Relaxed structures: BeZn3S2Se2

Biaxial strain was applied to BeZn3S2Se2 in the (001) plane. Positive strain is tensile. The atoms and the rest of the lattice relaxed, so that the only stress is the imposed one.

BeZn3S2Se2 (Cmm2), -1% biaxial strain in the (001) plane, relaxed in r2SCAN:
{"group": "Cmm2", "cell": {"a": 7.539, "b": 7.583, "c": 5.456}, "sites": [["Be", "2a", 0, 0, 0.9853], ["S", "4d", 0.2355, 0, 0.7633], ["Se", "4e", 0, 0.2363, 0.2357], ["Zn", "2b", 0, 0.5, 0.9894], ["Zn", "4c", 0.25, 0.25, 0.5136]]}

BeZn3S2Se2 (Cmm2), -1% biaxial strain in the (001) plane, relaxed in PBEsol:
{"group": "Cmm2", "cell": {"a": 7.492, "b": 7.536, "c": 5.425}, "sites": [["Be", "2a", 0, 0, 0.0151], ["S", "4d", 0.2354, 0, 0.2365], ["Se", "4e", 0, 0.2358, 0.7647], ["Zn", "2b", 0, 0.5, 0.0107], ["Zn", "4c", 0.25, 0.25, 0.486]]}

BeZn3S2Se2 (Cmm2), -0.5% biaxial strain in the (001) plane, relaxed in r2SCAN:
{"group": "Cmm2", "cell": {"a": 7.578, "b": 7.621, "c": 5.427}, "sites": [["Be", "2a", 0, 0, 0.0148], ["S", "4d", 0.2355, 0, 0.2367], ["Se", "4e", 0, 0.2364, 0.7643], ["Zn", "2b", 0, 0.5, 0.0105], ["Zn", "4c", 0.25, 0.25, 0.4863]]}

BeZn3S2Se2 (Cmm2), -0.5% biaxial strain in the (001) plane, relaxed in PBEsol:
{"group": "Cmm2", "cell": {"a": 7.53, "b": 7.574, "c": 5.395}, "sites": [["Be", "2a", 0, 0, 0.9847], ["S", "4d", 0.2354, 0, 0.7635], ["Se", "4e", 0, 0.2358, 0.2353], ["Zn", "2b", 0, 0.5, 0.9893], ["Zn", "4c", 0.25, 0.25, 0.5141]]}

BeZn3S2Se2 (Cmm2), +0.5% biaxial strain in the (001) plane, relaxed in r2SCAN:
{"group": "Cmm2", "cell": {"a": 7.654, "b": 7.698, "c": 5.368}, "sites": [["Be", "2a", 0, 0, 0.985], ["S", "4d", 0.2356, 0, 0.7633], ["Se", "4e", 0, 0.2366, 0.2357], ["Zn", "2b", 0, 0.5, 0.9895], ["Zn", "4c", 0.25, 0.25, 0.5138]]}

BeZn3S2Se2 (Cmm2), +0.5% biaxial strain in the (001) plane, relaxed in PBEsol:
{"group": "Cmm2", "cell": {"a": 7.606, "b": 7.65, "c": 5.335}, "sites": [["Be", "2a", 0, 0, 0.9845], ["S", "4d", 0.2355, 0, 0.7635], ["Se", "4e", 0, 0.236, 0.2353], ["Zn", "2b", 0, 0.5, 0.9894], ["Zn", "4c", 0.25, 0.25, 0.5143]]}

BeZn3S2Se2 (Cmm2), +1% biaxial strain in the (001) plane, relaxed in r2SCAN:
{"group": "Cmm2", "cell": {"a": 7.692, "b": 7.736, "c": 5.338}, "sites": [["Be", "2a", 0, 0, 0.0152], ["S", "4d", 0.2356, 0, 0.2367], ["Se", "4e", 0, 0.2366, 0.7644], ["Zn", "2b", 0, 0.5, 0.0105], ["Zn", "4c", 0.25, 0.25, 0.4861]]}

BeZn3S2Se2 (Cmm2), +1% biaxial strain in the (001) plane, relaxed in PBEsol:
{"group": "Cmm2", "cell": {"a": 7.643, "b": 7.688, "c": 5.305}, "sites": [["Be", "2a", 0, 0, 0.9843], ["S", "4d", 0.2356, 0, 0.7636], ["Se", "4e", 0, 0.2361, 0.2352], ["Zn", "2b", 0, 0.5, 0.9894], ["Zn", "4c", 0.25, 0.25, 0.5143]]}

BeZn3S2Se2 (Cmm2), +1% biaxial strain in the (001) plane, other dimensions held, relaxed in r2SCAN:
{"group": "Cmm2", "cell": {"a": 7.692, "b": 7.736, "c": 5.398}, "sites": [["Be", "2a", 0, 0, 0.0152], ["S", "4d", 0.2357, 0, 0.2368], ["Se", "4e", 0, 0.2367, 0.7642], ["Zn", "2b", 0, 0.5, 0.0101], ["Zn", "4c", 0.25, 0.25, 0.4863]]}

BeZn3S2Se2 (Cmm2), +1% biaxial strain in the (001) plane, other dimensions held, relaxed in PBEsol:
{"group": "Cmm2", "cell": {"a": 7.643, "b": 7.688, "c": 5.365}, "sites": [["Be", "2a", 0, 0, 0.9844], ["S", "4d", 0.2357, 0, 0.7634], ["Se", "4e", 0, 0.2361, 0.2354], ["Zn", "2b", 0, 0.5, 0.9897], ["Zn", "4c", 0.25, 0.25, 0.5141]]}
